Relaxed structures: ZrTi3Si3Ge

In ZrTi3Si3Ge, every Zr atom was replaced by Hf or Ta. Each began in the structure of ZrTi3Si3Ge, and the atoms and the lattice relaxed within its symmetry.

ZrTi3Si3Ge (Pm), relaxed in r2SCAN (VASP):
{"group": "Pm", "cell": {"a": 5.108, "b": 3.699, "c": 6.7, "beta": 90.59}, "sites": [["Ge", "1b", 0.8565, 0.5, 0.2002], ["Si", "1a", 0.3348, 0, 0.8043], ["Si", "1a", 0.5455, 0, 0.2836], ["Si", "1b", 0.0581, 0.5, 0.7123], ["Ti", "1a", 0.0726, 0, 0.4331], ["Ti", "1a", 0.8243, 0, 0.9216], ["Ti", "1b", 0.3324, 0.5, 0.07], ["Zr", "1b", 0.5699, 0.5, 0.575]]}

ZrTi3Si3Ge (Pm), relaxed in PBE (SIESTA):
{"group": "Pm", "cell": {"a": 5.139, "b": 3.721, "c": 6.747, "beta": 90.56}, "sites": [["Ge", "1b", 0.8581, 0.5, 0.1999], ["Si", "1a", 0.3368, 0, 0.8042], ["Si", "1a", 0.5426, 0, 0.285], ["Si", "1b", 0.0568, 0.5, 0.7116], ["Ti", "1a", 0.0723, 0, 0.4342], ["Ti", "1a", 0.824, 0, 0.9208], ["Ti", "1b", 0.3338, 0.5, 0.0692], ["Zr", "1b", 0.5696, 0.5, 0.5751]]}

HfTi3Si3Ge (Pm), relaxed in r2SCAN (VASP):
{"group": "Pm", "cell": {"a": 5.084, "b": 3.689, "c": 6.665, "beta": 90.47}, "sites": [["Ge", "1b", 0.8563, 0.5, 0.2005], ["Hf", "1b", 0.5702, 0.5, 0.5756], ["Si", "1a", 0.3358, 0, 0.803], ["Si", "1a", 0.5452, 0, 0.2858], ["Si", "1b", 0.0577, 0.5, 0.7111], ["Ti", "1a", 0.0721, 0, 0.4337], ["Ti", "1a", 0.8237, 0, 0.9203], ["Ti", "1b", 0.333, 0.5, 0.07]]}

HfTi3Si3Ge (Pm), relaxed in PBEsol (VASP):
{"group": "Pm", "cell": {"a": 5.058, "b": 3.677, "c": 6.61, "beta": 90.51}, "sites": [["Ge", "1b", 0.8575, 0.5, 0.2004], ["Hf", "1b", 0.5691, 0.5, 0.5752], ["Si", "1a", 0.3376, 0, 0.8038], ["Si", "1a", 0.544, 0, 0.2851], ["Si", "1b", 0.0563, 0.5, 0.7112], ["Ti", "1a", 0.0715, 0, 0.4332], ["Ti", "1a", 0.8246, 0, 0.9208], ["Ti", "1b", 0.3333, 0.5, 0.0702]]}

HfTi3Si3Ge (Pm), relaxed in PBE (SIESTA):
{"group": "Pm", "cell": {"a": 5.121, "b": 3.716, "c": 6.72, "beta": 90.48}, "sites": [["Ge", "1b", 0.8582, 0.5, 0.1999], ["Hf", "1b", 0.5698, 0.5, 0.5757], ["Si", "1a", 0.3373, 0, 0.8034], ["Si", "1a", 0.5424, 0, 0.2865], ["Si", "1b", 0.0566, 0.5, 0.7109], ["Ti", "1a", 0.0719, 0, 0.4347], ["Ti", "1a", 0.8234, 0, 0.9196], ["Ti", "1b", 0.3344, 0.5, 0.0693]]}

TaTi3Si3Ge (Pm), relaxed in r2SCAN (VASP):
{"group": "Pm", "cell": {"a": 5.023, "b": 3.674, "c": 6.55, "beta": 90.05}, "sites": [["Ge", "1b", 0.8553, 0.5, 0.7993], ["Si", "1a", 0.3354, 0, 0.2017], ["Si", "1a", 0.546, 0, 0.7068], ["Si", "1b", 0.0578, 0.5, 0.2919], ["Ta", "1b", 0.5715, 0.5, 0.4216], ["Ti", "1a", 0.0697, 0, 0.565], ["Ti", "1a", 0.8232, 0, 0.0834], ["Ti", "1b", 0.3352, 0.5, 0.9303]]}

TaTi3Si3Ge (Pm), relaxed in PBEsol (VASP):
{"group": "Pm", "cell": {"a": 5.001, "b": 3.662, "c": 6.496, "beta": 90.03}, "sites": [["Ge", "1b", 0.8568, 0.5, 0.7995], ["Si", "1a", 0.3371, 0, 0.2006], ["Si", "1a", 0.5448, 0, 0.7077], ["Si", "1b", 0.056, 0.5, 0.2918], ["Ta", "1b", 0.5705, 0.5, 0.4222], ["Ti", "1a", 0.0692, 0, 0.5656], ["Ti", "1a", 0.8239, 0, 0.0826], ["Ti", "1b", 0.3357, 0.5, 0.9299]]}

TaTi3Si3Ge (Pm), relaxed in PBE (SIESTA):
{"group": "Pm", "cell": {"a": 5.059, "b": 3.697, "c": 6.604, "beta": 90.03}, "sites": [["Ge", "1b", 0.8575, 0.5, 0.8003], ["Si", "1a", 0.3369, 0, 0.201], ["Si", "1a", 0.5435, 0, 0.7055], ["Si", "1b", 0.056, 0.5, 0.2925], ["Ta", "1b", 0.571, 0.5, 0.4213], ["Ti", "1a", 0.0694, 0, 0.5643], ["Ti", "1a", 0.8229, 0, 0.0842], ["Ti", "1b", 0.3368, 0.5, 0.9308]]}
